Relaxed structures: Cs2NaAsBr2Cl4

In Cs2NaAsBr2Cl4, every Cs atom was replaced by K or Rb. Each began in the structure of Cs2NaAsBr2Cl4, and the atoms and the lattice relaxed within its symmetry.

Cs2NaAsBr2Cl4 (I4/mmm), relaxed in r2SCAN (our DFT code):
{"group": "I4/mmm", "cell": {"a": 7.483, "c": 11.062}, "sites": [["As", "2b", 0, 0, 0.5], ["Br", "4e", 0, 0, 0.2603], ["Cl", "8h", 0.2369, 0.2369, 0.5], ["Cs", "4d", 0, 0.5, 0.25], ["Na", "2a", 0, 0, 0]]}

Cs2NaAsBr2Cl4 (I4/mmm), relaxed in r2SCAN+rVV10 (our DFT code):
{"group": "I4/mmm", "cell": {"a": 7.404, "c": 10.936}, "sites": [["As", "2b", 0, 0, 0.5], ["Br", "4e", 0, 0, 0.2589], ["Cl", "8h", 0.2385, 0.2385, 0.5], ["Cs", "4d", 0, 0.5, 0.25], ["Na", "2a", 0, 0, 0]]}

Cs2NaAsBr2Cl4 (I4/mmm), relaxed in MS-B86bl (VASP):
{"group": "I4/mmm", "cell": {"a": 7.72, "c": 11.42}, "sites": [["As", "2b", 0, 0, 0.5], ["Br", "4e", 0, 0, 0.265], ["Cl", "8h", 0.2316, 0.2316, 0.5], ["Cs", "4d", 0, 0.5, 0.25], ["Na", "2a", 0, 0, 0]]}

K2NaAsBr2Cl4 (I4/mmm), unstable to distortion according to a learned potential, relaxed in PBEsol (our DFT code):
{"group": "I4/mmm", "cell": {"a": 7.262, "c": 10.912}, "sites": [["As", "2b", 0, 0, 0.5], ["Br", "4e", 0, 0, 0.2595], ["Cl", "8h", 0.2399, 0.2399, 0.5], ["K", "4d", 0, 0.5, 0.25], ["Na", "2a", 0, 0, 0]]}

K2NaAsBr2Cl4 (I4/mmm), unstable to distortion according to a learned potential, relaxed in r2SCAN+rVV10 (our DFT code):
{"group": "I4/mmm", "cell": {"a": 7.235, "c": 10.865}, "sites": [["As", "2b", 0, 0, 0.5], ["Br", "4e", 0, 0, 0.258], ["Cl", "8h", 0.2414, 0.2414, 0.5], ["K", "4d", 0, 0.5, 0.25], ["Na", "2a", 0, 0, 0]]}

K2NaAsBr2Cl4 (I4/mmm), unstable to distortion according to a learned potential, relaxed in MS-B86bl (VASP):
{"group": "I4/mmm", "cell": {"a": 7.496, "c": 11.269}, "sites": [["As", "2b", 0, 0, 0.5], ["Br", "4e", 0, 0, 0.2631], ["Cl", "8h", 0.2363, 0.2363, 0.5], ["K", "4d", 0, 0.5, 0.25], ["Na", "2a", 0, 0, 0]]}

K2NaAsBr2Cl4 (I4/mmm), unstable to distortion according to a learned potential, relaxed in HSE06 (VASP):
{"group": "I4/mmm", "cell": {"a": 7.335, "c": 11.042}, "sites": [["As", "2b", 0, 0, 0.5], ["Br", "4e", 0, 0, 0.2613], ["Cl", "8h", 0.2381, 0.2381, 0.5], ["K", "4d", 0, 0.5, 0.25], ["Na", "2a", 0, 0, 0]]}

Rb2NaAsBr2Cl4 (I4/mmm), unstable to distortion according to a learned potential, relaxed in PBEsol (our DFT code):
{"group": "I4/mmm", "cell": {"a": 7.318, "c": 10.934}, "sites": [["As", "2b", 0, 0, 0.5], ["Br", "4e", 0, 0, 0.2599], ["Cl", "8h", 0.2389, 0.2389, 0.5], ["Na", "2a", 0, 0, 0], ["Rb", "4d", 0, 0.5, 0.25]]}

Rb2NaAsBr2Cl4 (I4/mmm), unstable to distortion according to a learned potential, relaxed in r2SCAN+rVV10 (our DFT code):
{"group": "I4/mmm", "cell": {"a": 7.294, "c": 10.879}, "sites": [["As", "2b", 0, 0, 0.5], ["Br", "4e", 0, 0, 0.2582], ["Cl", "8h", 0.2404, 0.2404, 0.5], ["Na", "2a", 0, 0, 0], ["Rb", "4d", 0, 0.5, 0.25]]}

Rb2NaAsBr2Cl4 (I4/mmm), unstable to distortion according to a learned potential, relaxed in MS-B86bl (VASP):
{"group": "I4/mmm", "cell": {"a": 7.58, "c": 11.313}, "sites": [["As", "2b", 0, 0, 0.5], ["Br", "4e", 0, 0, 0.2636], ["Cl", "8h", 0.2346, 0.2346, 0.5], ["Na", "2a", 0, 0, 0], ["Rb", "4d", 0, 0.5, 0.25]]}

Rb2NaAsBr2Cl4 (I4/mmm), unstable to distortion according to a learned potential, relaxed in HSE06 (VASP):
{"group": "I4/mmm", "cell": {"a": 7.405, "c": 11.079}, "sites": [["As", "2b", 0, 0, 0.5], ["Br", "4e", 0, 0, 0.2618], ["Cl", "8h", 0.2368, 0.2368, 0.5], ["Na", "2a", 0, 0, 0], ["Rb", "4d", 0, 0.5, 0.25]]}

Rb2NaAsBr2Cl4 (I4/mmm), held on the lattice of Cs2NaAsBr2Cl4, relaxed in r2SCAN (our DFT code):
{"group": "I4/mmm", "cell": {"a": 7.484, "c": 11.062}, "sites": [["As", "2b", 0, 0, 0.5], ["Br", "4e", 0, 0, 0.2601], ["Cl", "8h", 0.2369, 0.2369, 0.5], ["Na", "2a", 0, 0, 0], ["Rb", "4d", 0, 0.5, 0.25]]}

Rb2NaAsBr2Cl4 (I4/mmm), held on the lattice of Cs2NaAsBr2Cl4, relaxed in PBEsol (our DFT code):
{"group": "I4/mmm", "cell": {"a": 7.412, "c": 10.979}, "sites": [["As", "2b", 0, 0, 0.5], ["Br", "4e", 0, 0, 0.2603], ["Cl", "8h", 0.2371, 0.2371, 0.5], ["Na", "2a", 0, 0, 0], ["Rb", "4d", 0, 0.5, 0.25]]}

Rb2NaAsBr2Cl4 (I4/mmm), held on the lattice of Cs2NaAsBr2Cl4, relaxed in r2SCAN+rVV10 (our DFT code):
{"group": "I4/mmm", "cell": {"a": 7.404, "c": 10.936}, "sites": [["As", "2b", 0, 0, 0.5], ["Br", "4e", 0, 0, 0.2587], ["Cl", "8h", 0.2385, 0.2385, 0.5], ["Na", "2a", 0, 0, 0], ["Rb", "4d", 0, 0.5, 0.25]]}

Rb2NaAsBr2Cl4 (I4/mmm), held on the lattice of Cs2NaAsBr2Cl4, relaxed in MS-B86bl (VASP):
{"group": "I4/mmm", "cell": {"a": 7.723, "c": 11.421}, "sites": [["As", "2b", 0, 0, 0.5], ["Br", "4e", 0, 0, 0.2648], ["Cl", "8h", 0.2316, 0.2316, 0.5], ["Na", "2a", 0, 0, 0], ["Rb", "4d", 0, 0.5, 0.25]]}

Rb2NaAsBr2Cl4 (I4/mmm), held on the lattice of Cs2NaAsBr2Cl4, relaxed in HSE06 (VASP):
{"group": "I4/mmm", "cell": {"a": 7.525, "c": 11.148}, "sites": [["As", "2b", 0, 0, 0.5], ["Br", "4e", 0, 0, 0.2625], ["Cl", "8h", 0.2344, 0.2344, 0.5], ["Na", "2a", 0, 0, 0], ["Rb", "4d", 0, 0.5, 0.25]]}
